Relaxed structures: GdScTe2

A uniaxial stress strained GdScTe2 along [1-100]. Positive strain is tensile. Indices refer to the conventional cell of the ordered crystal (R-3m). On the cubic axes of the simpler crystal in which Sc and Gd aren't told apart, [1-100] is of the type <211>. The atoms and the rest of the lattice relaxed, so that the only stress is the imposed one.

GdScTe2 (R-3m), -1.6% uniaxial strain along [1-100], spin-polarized, relaxed in PBEsol (VASP):
{"group": "C2/m", "cell": {"a": 7.209, "b": 4.247, "c": 7.385, "beta": 109.63}, "sites": [["Gd", "2d", 0, 0.5, 0.5], ["Sc", "2a", 0, 0, 0], ["Te", "4i", 0.2439, 0.5, 0.2317]]}

GdScTe2 (R-3m), -0.8% uniaxial strain along [1-100], spin-polarized, relaxed in PBEsol (VASP):
{"group": "C2/m", "cell": {"a": 7.268, "b": 4.237, "c": 7.352, "beta": 109.55}, "sites": [["Gd", "2d", 0, 0.5, 0.5], ["Sc", "2a", 0, 0, 0], ["Te", "4i", 0.2439, 0.5, 0.2317]]}

GdScTe2 (R-3m), +0.8% uniaxial strain along [1-100], spin-polarized, relaxed in PBEsol (VASP):
{"group": "C2/m", "cell": {"a": 7.385, "b": 4.22, "c": 7.283, "beta": 109.42}, "sites": [["Gd", "2d", 0, 0.5, 0.5], ["Sc", "2a", 0, 0, 0], ["Te", "4i", 0.2439, 0.5, 0.2318]]}

GdScTe2 (R-3m), +1.6% uniaxial strain along [1-100], spin-polarized, relaxed in PBEsol (VASP):
{"group": "C2/m", "cell": {"a": 7.444, "b": 4.21, "c": 7.253, "beta": 109.35}, "sites": [["Gd", "2d", 0, 0.5, 0.5], ["Sc", "2a", 0, 0, 0], ["Te", "4i", 0.2439, 0.5, 0.2319]]}

GdScTe2 (R-3m), +1.6% uniaxial strain along [1-100], other dimensions held, spin-polarized, relaxed in PBEsol (VASP):
{"group": "C2/m", "cell": {"a": 7.444, "b": 4.23, "c": 7.329, "beta": 109.79}, "sites": [["Gd", "2d", 0, 0.5, 0.5], ["Sc", "2a", 0, 0, 0], ["Te", "4i", 0.2438, 0.5, 0.2319]]}
